Relaxed structures: BaSrICl3

In BaSrICl3, every Ba atom was replaced by Mg, Ca or Cd. Each began in the structure of BaSrICl3, and the atoms and the lattice relaxed within its symmetry.

BaSrICl3 (R3m), relaxed in revTPSS (VASP):
{"group": "R3m", "cell": {"a": 5.039, "c": 29.193}, "sites": [["Ba", "3a", 0, 0, 0.9947], ["Cl", "3a", 0, 0, 0.3624], ["Cl", "3a", 0, 0, 0.6184], ["Cl", "3a", 0, 0, 0.8815], ["I", "3a", 0, 0, 0.1249], ["Sr", "3a", 0, 0, 0.5181]]}

BaSrICl3 (R3m), relaxed in optB88-vdW (CP2K):
{"group": "R3m", "cell": {"a": 5.014, "c": 28.991}, "sites": [["Ba", "3a", 0, 0, 0.9951], ["Cl", "3a", 0, 0, 0.3648], ["Cl", "3a", 0, 0, 0.618], ["Cl", "3a", 0, 0, 0.8813], ["I", "3a", 0, 0, 0.1237], ["Sr", "3a", 0, 0, 0.517]]}

CaSrICl3 (R3m), relaxed in PBEsol (our DFT code) (doubtful: two programs disagree under PBEsol):
{"group": "R3m", "cell": {"a": 4.617, "c": 29.39}, "sites": [["Ca", "3a", 0, 0, 0.9918], ["Cl", "3a", 0, 0, 0.3582], ["Cl", "3a", 0, 0, 0.6221], ["Cl", "3a", 0, 0, 0.888], ["I", "3a", 0, 0, 0.1209], ["Sr", "3a", 0, 0, 0.5189]]}

CaSrICl3 (R3m), relaxed in revTPSS (VASP) (doubtful: it relaxed to a cell whose proportions differ from the given one's by over 8%):
{"group": "R3m", "cell": {"a": 4.619, "c": 32.85}, "sites": [["Ca", "3a", 0, 0, 0.9851], ["Cl", "3a", 0, 0, 0.3523], ["Cl", "3a", 0, 0, 0.6194], ["Cl", "3a", 0, 0, 0.8906], ["I", "3a", 0, 0, 0.1302], ["Sr", "3a", 0, 0, 0.5224]]}

CdSrICl3 (R3m), relaxed in PBEsol (our DFT code):
{"group": "R3m", "cell": {"a": 4.164, "c": 37.54}, "sites": [["Cd", "3a", 0, 0, 0.0037], ["Cl", "3a", 0, 0, 0.118], ["Cl", "3a", 0, 0, 0.3704], ["Cl", "3a", 0, 0, 0.6375], ["I", "3a", 0, 0, 0.8796], ["Sr", "3a", 0, 0, 0.4908]]}

CdSrICl3 (R3m), relaxed in optB88-vdW (CP2K):
{"group": "R3m", "cell": {"a": 4.258, "c": 35.388}, "sites": [["Cd", "3a", 0, 0, 0.9953], ["Cl", "3a", 0, 0, 0.3637], ["Cl", "3a", 0, 0, 0.6263], ["Cl", "3a", 0, 0, 0.8852], ["I", "3a", 0, 0, 0.1186], ["Sr", "3a", 0, 0, 0.5109]]}
